Relaxed structures: PbGa

In PbGa, every Ga atom was replaced by Si or Ge. Each began in the structure of PbGa, and the atoms and the lattice relaxed within its symmetry.

PbSi (I-4m2), held on the lattice of PbGa, relaxed in PBE (VASP):
{"group": "I-4m2", "cell": {"a": 5.747, "c": 3.233}, "sites": [["Pb", "2a", 0, 0, 0], ["Si", "2c", 0, 0.5, 0.25]]}
